Relaxed structures: ZrTiN2

Films of ZrTiN2 with (010) faces were cut to different thicknesses. Each has the bulk's composition, and bare surfaces. The in-plane lattice was held at the bulk's, and all atoms relaxed.

ZrTiN2 (Pmmn), relaxed in PBE (Quantum ESPRESSO):
{"group": "Pmmn", "origin": 2, "cell": {"a": 3.131, "b": 4.454, "c": 6.264}, "sites": [["N", "2b", 0.25, 0.75, 0.1348], ["N", "2b", 0.25, 0.75, 0.6121], ["Ti", "2a", 0.25, 0.25, 0.6188], ["Zr", "2a", 0.25, 0.25, 0.1331]]}

The (010) surface of ZrTiN2 (Pmmn), 4.5 Å film, relaxed in PBE (Quantum ESPRESSO):
8
Lattice="6.2645 0 0 0 3.1311 0 0 0 15.2285" pbc="T T F"
N 0.845 0 6.54
N 3.839 0 6.465
Zr 5.455 1.566 6.521
Ti 2.379 1.566 6.671
Ti 3.885 0 8.557
Zr 0.809 0 8.707
N 5.419 1.566 8.689
N 2.426 1.566 8.763

The (010) surface of ZrTiN2 (Pmmn), 6.7 Å film, relaxed in PBE (Quantum ESPRESSO):
12
Lattice="6.2645 0 0 0 3.1311 0 0 0 17.457" pbc="T T F"
N 0.843 0 6.414
N 3.845 0 6.472
Zr 5.462 1.566 6.582
Ti 2.364 1.566 6.711
Zr 0.811 0 8.728
Ti 3.883 0 8.728
N 2.423 1.566 8.728
N 5.41 1.566 8.728
Ti 2.364 1.566 10.746
Zr 5.462 1.566 10.875
N 0.843 0 11.043
N 3.845 0 10.985

The (010) surface of ZrTiN2 (Pmmn), 8.9 Å film, relaxed in PBE (Quantum ESPRESSO):
16
Lattice="6.2645 0 0 0 3.1311 0 0 0 19.6854" pbc="T T F"
N 0.844 0 6.451
N 3.841 0 6.517
Zr 5.464 1.566 6.558
Ti 2.349 1.566 6.717
N 5.41 1.566 8.665
Zr 0.824 0 8.757
Ti 3.869 0 8.77
N 2.432 1.566 8.75
N 3.833 0 10.935
Ti 2.396 1.566 10.916
Zr 5.44 1.566 10.929
N 0.854 0 11.021
Ti 3.915 0 12.968
Zr 0.8 0 13.127
N 2.423 1.566 13.168
N 5.421 1.566 13.235
